Relaxed structures: IrSn4

Superlattices of IrSn4 and IrCd4 were built with (010) interfaces. Each has n planes of Sn and then n of Cd, and n was varied. Each stands free: its atoms and lattice relaxed, so the two kinds of layer share one in-plane lattice. The two pure crystals are given unstrained, in the same structure.

IrCd2Sn2 (Aea2), 1 + 1 superlattice, relaxed in r2SCAN (GPAW):
{"group": "Aea2", "cell": {"a": 6.336, "b": 6.306, "c": 11.688}, "sites": [["Cd", "8b", 0.2448, 0.2579, 0.3673], ["Ir", "4a", 0, 0, 0.5121], ["Sn", "8b", 0.1729, 0.1728, 0.1267]]}

IrCd2Sn2 (P4/nbm), 2 + 2 superlattice, relaxed in r2SCAN (GPAW):
{"group": "P4/nbm", "origin": 2, "cell": {"a": 6.394, "c": 11.535}, "sites": [["Cd", "8m", 0.0018, 0.5018, 0.6325], ["Ir", "2a", 0.25, 0.25, 0], ["Ir", "2d", 0.25, 0.75, 0.5], ["Sn", "8m", 0.0791, 0.5791, 0.1226]]}
